Relaxed structures: TaNbRu2

Films of TaNbRu2 with (110) faces were cut to different thicknesses. Each has the bulk's composition, and bare surfaces. The in-plane lattice was held at the bulk's, and all atoms relaxed.

The (110) surface of TaNbRu2 (P4/mmm), 4.3 Å film, relaxed in PBEsol (VASP):
8
Lattice="6.8285 0 0 0 4.2711 0 0 0 15.1355" pbc="T T F"
Ta 0 0 6.503
Nb 3.414 0 6.52
Ru 1.666 2.136 6.65
Ru 5.162 2.136 6.65
Ru 1.666 0 8.486
Ru 5.162 0 8.486
Ta 0 2.136 8.633
Nb 3.414 2.136 8.616

The (110) surface of TaNbRu2 (P4/mmm), 6.4 Å film, relaxed in PBEsol (VASP):
12
Lattice="6.8285 0 0 0 4.2711 0 0 0 17.2711" pbc="T T F"
Ta 0 0 6.413
Ru 1.603 2.136 6.598
Ru 5.226 2.136 6.598
Nb 3.414 0 6.711
Ru 1.509 0 8.636
Ru 5.32 0 8.636
Ta 0 2.136 8.636
Nb 3.414 2.136 8.636
Nb 3.414 0 10.561
Ru 1.603 2.136 10.674
Ru 5.226 2.136 10.674
Ta 0 0 10.858

The (110) surface of TaNbRu2 (P4/mmm), 8.5 Å film, relaxed in PBEsol (VASP):
16
Lattice="6.8285 0 0 0 4.2711 0 0 0 19.4066" pbc="T T F"
Ta 0 0 6.371
Ru 1.625 2.136 6.595
Ru 5.203 2.136 6.595
Nb 3.414 0 6.767
Ru 1.516 0 8.63
Ru 5.313 0 8.63
Ta 0 2.136 8.562
Nb 3.414 2.136 8.755
Nb 3.414 0 10.652
Ta 0 0 10.844
Ru 1.516 2.136 10.776
Ru 5.313 2.136 10.776
Nb 3.414 2.136 12.64
Ru 1.625 0 12.811
Ru 5.203 0 12.811
Ta 0 2.136 13.035
